Crystal record: Ba2SrAl2As4 (C2/m)

Ba2SrAl2As4 was derived from Ba2CaAl2As4 (C2/m) by replacing Ca by Sr.

Structure relaxed by r2SCAN in our DFT code. Also run on that structure: the hybrid HSE06 (our DFT code). Relaxed separately: PBEsol (our DFT code).

Computing times, on virtual CPUs of a shared AMD EPYC server
Method | k-points | One run
r2SCAN (our DFT code) | 6×4×6 | 1.7 min on 1 CPU
PBEsol (our DFT code) | 6×4×6 | 64 s on 1 CPU
OFR2 (VASP) | 6×4×6 | not given
r2SCAN+D3(BJ)-ATM (our DFT code) | 6×4×6 | 38 s on 1 CPU
HSE06 (our DFT code) | 4×2×4 | 75 s on 2 CPUs
sX-LDA (VASP) | 4×2×4 | not given
One run is the wall time to compute the 9-atom cell from scratch, at fixed geometry with those k-points, plus any analysis of its bands, orbitals and charges, which differs between methods.

For the thermal conductivity, force constants were fitted to randomly displaced supercells, with k-meshes of their own, for the phonons' Boltzmann equation with three-phonon, four-phonon and isotope scattering. The crystal is perfect, ordered and at its 0 K volume, and conduction and scattering by electrons are left out. With r2SCAN or PBEsol, half of about 90 measured crystals came within a fifth and nine in ten within a factor of 2, not counting the softest and most anharmonic, for which no value is given. Heat that tunnels between modes is added, by Wigner's formula. A random alloy can conduct several times less than an ordered one, and tens of times less if its masses differ widely. A learned potential lacks long-range dipole forces, and is typically 10 to 25% from DFT.

The crystal is monoclinic (C2/m). Its primitive cell in extended XYZ format, in Å:
9
Lattice="0 4.1937 0 -2.754 0 7.471 8.1993 -2.0969 -0.1052" pbc="T T T"
Al 5.304 0 0.133
Al 0.141 2.097 7.233
Sr 0 0 0
As 3.001 0 1.268
As 2.444 2.097 6.098
As 7.005 0 1.83
As -1.56 2.097 5.536
Ba 0.519 0 4.059
Ba 4.926 2.097 3.307

At 0 K, r2SCAN finds no imaginary vibration at the zone centre.

Property | Method and value
Band gap (eV) | r2SCAN gives 0.56, HSE06 gives 0.81, PBEsol gives 0.08
Formation energy (eV/atom) | r2SCAN gives −1.157, PBEsol gives −0.958
Volume per atom (Å³) | r2SCAN gives 28.41, PBEsol gives 27.31
Mean lattice thermal conductivity at 300 K (W/(m K)) | r2SCAN gives 2.40

In r2SCAN the gap is indirect; the valence edge is mainly As p.